Relaxed structures: Zn6S5Se

Biaxial strain was applied to Zn6S5Se in the (0001) plane. Positive strain is tensile. The atoms and the rest of the lattice relaxed, so that the only stress is the imposed one.

Zn6S5Se (P3m1), -1% biaxial strain in the (0001) plane, relaxed in PBEsol (Quantum ESPRESSO):
{"group": "P3m1", "cell": {"a": 3.776, "c": 18.859}, "sites": [["S", "1a", 0, 0, 0.8752], ["S", "1b", "1/3", "2/3", 0.0398], ["S", "1b", "1/3", "2/3", 0.7111], ["S", "1c", "2/3", "1/3", 0.204], ["S", "1c", "2/3", "1/3", 0.547], ["Se", "1a", 0, 0, 0.3767], ["Zn", "1a", 0, 0, 0.5057], ["Zn", "1a", 0, 0, 0.9981], ["Zn", "1b", "1/3", "2/3", 0.1626], ["Zn", "1b", "1/3", "2/3", 0.8338], ["Zn", "1c", "2/3", "1/3", 0.326], ["Zn", "1c", "2/3", "1/3", 0.6698]]}

Zn6S5Se (P3m1), -2% biaxial strain in the (0001) plane, relaxed in PBEsol (Quantum ESPRESSO):
{"group": "P3m1", "cell": {"a": 3.738, "c": 18.987}, "sites": [["S", "1a", 0, 0, 0.8758], ["S", "1b", "1/3", "2/3", 0.0403], ["S", "1b", "1/3", "2/3", 0.7117], ["S", "1c", "2/3", "1/3", 0.2045], ["S", "1c", "2/3", "1/3", 0.5475], ["Se", "1a", 0, 0, 0.3773], ["Zn", "1a", 0, 0, 0.5052], ["Zn", "1a", 0, 0, 0.9976], ["Zn", "1b", "1/3", "2/3", 0.1621], ["Zn", "1b", "1/3", "2/3", 0.8333], ["Zn", "1c", "2/3", "1/3", 0.3255], ["Zn", "1c", "2/3", "1/3", 0.6693]]}

Zn6S5Se (P3m1), -3% biaxial strain in the (0001) plane, relaxed in PBEsol (Quantum ESPRESSO):
{"group": "P3m1", "cell": {"a": 3.7, "c": 19.119}, "sites": [["S", "1a", 0, 0, 0.8763], ["S", "1b", "1/3", "2/3", 0.0409], ["S", "1b", "1/3", "2/3", 0.7122], ["S", "1c", "2/3", "1/3", 0.2051], ["S", "1c", "2/3", "1/3", 0.548], ["Se", "1a", 0, 0, 0.378], ["Zn", "1a", 0, 0, 0.5046], ["Zn", "1a", 0, 0, 0.9971], ["Zn", "1b", "1/3", "2/3", 0.1615], ["Zn", "1b", "1/3", "2/3", 0.8327], ["Zn", "1c", "2/3", "1/3", 0.3249], ["Zn", "1c", "2/3", "1/3", 0.6686]]}

Zn6S5Se (P3m1), -3% biaxial strain in the (0001) plane, other dimensions held, relaxed in PBEsol (Quantum ESPRESSO):
{"group": "P3m1", "cell": {"a": 3.7, "c": 18.731}, "sites": [["S", "1a", 0, 0, 0.8757], ["S", "1b", "1/3", "2/3", 0.0403], ["S", "1b", "1/3", "2/3", 0.7116], ["S", "1c", "2/3", "1/3", 0.2044], ["S", "1c", "2/3", "1/3", 0.5475], ["Se", "1a", 0, 0, 0.3775], ["Zn", "1a", 0, 0, 0.5053], ["Zn", "1a", 0, 0, 0.9977], ["Zn", "1b", "1/3", "2/3", 0.1621], ["Zn", "1b", "1/3", "2/3", 0.8333], ["Zn", "1c", "2/3", "1/3", 0.3253], ["Zn", "1c", "2/3", "1/3", 0.6693]]}
